Relaxed structures: Ta2Si

In Ta2Si, one Si atom in 8 was replaced by Mn, Fe or Au. All runs used one cell of 24 atoms, in which the atoms and the lattice relaxed.

Mn substituting for Si in Ta2Si (I4/mcm), 1 in 8, relaxed in r2SCAN:
{"group": "I422", "cell": {"a": 8.739, "c": 10.064}, "sites": [["Mn", "2b", 0, 0, 0.5], ["Si", "2a", 0, 0, 0], ["Si", "4c", 0, 0.5, 0], ["Si", "4d", 0, 0.5, 0.25], ["Si", "4e", 0, 0, 0.2545], ["Ta", "16k", 0.0879, 0.2484, 0.8746], ["Ta", "16k", 0.0883, 0.2454, 0.3771]]}

Mn substituting for Si in Ta2Si (I4/mcm), 1 in 8, relaxed in PBEsol:
{"group": "I422", "cell": {"a": 8.695, "c": 10.033}, "sites": [["Mn", "2b", 0, 0, 0.5], ["Si", "2a", 0, 0, 0], ["Si", "4c", 0, 0.5, 0], ["Si", "4d", 0, 0.5, 0.25], ["Si", "4e", 0, 0, 0.2552], ["Ta", "16k", 0.0881, 0.2484, 0.8744], ["Ta", "16k", 0.089, 0.2455, 0.3774]]}

Fe substituting for Si in Ta2Si (I4/mcm), 1 in 8, relaxed in r2SCAN:
{"group": "I422", "cell": {"a": 8.735, "c": 10.041}, "sites": [["Fe", "2b", 0, 0, 0.5], ["Si", "2a", 0, 0, 0], ["Si", "4c", 0, 0.5, 0], ["Si", "4d", 0, 0.5, 0.25], ["Si", "4e", 0, 0, 0.2567], ["Ta", "16k", 0.0874, 0.2483, 0.8739], ["Ta", "16k", 0.0889, 0.2458, 0.3777]]}

Fe substituting for Si in Ta2Si (I4/mcm), 1 in 8, relaxed in PBEsol:
{"group": "I422", "cell": {"a": 8.695, "c": 10.006}, "sites": [["Fe", "2b", 0, 0, 0.5], ["Si", "2a", 0, 0, 0], ["Si", "4c", 0, 0.5, 0], ["Si", "4d", 0, 0.5, 0.25], ["Si", "4e", 0, 0, 0.257], ["Ta", "16k", 0.0877, 0.2483, 0.8737], ["Ta", "16k", 0.0894, 0.246, 0.3778]]}

Au substituting for Si in Ta2Si (I4/mcm), 1 in 8, relaxed in r2SCAN:
{"group": "I422", "cell": {"a": 8.792, "c": 10.118}, "sites": [["Au", "2b", 0, 0, 0.5], ["Si", "2a", 0, 0, 0], ["Si", "4c", 0, 0.5, 0], ["Si", "4d", 0, 0.5, 0.25], ["Si", "4e", 0, 0, 0.2507], ["Ta", "16k", 0.0867, 0.2514, 0.8744], ["Ta", "16k", 0.0907, 0.2561, 0.3722]]}

Au substituting for Si in Ta2Si (I4/mcm), 1 in 8, relaxed in PBEsol:
{"group": "I422", "cell": {"a": 8.745, "c": 10.095}, "sites": [["Au", "2b", 0, 0, 0.5], ["Si", "2a", 0, 0, 0], ["Si", "4c", 0, 0.5, 0], ["Si", "4d", 0, 0.5, 0.25], ["Si", "4e", 0, 0, 0.251], ["Ta", "16k", 0.087, 0.2513, 0.8744], ["Ta", "16k", 0.0913, 0.256, 0.3722]]}
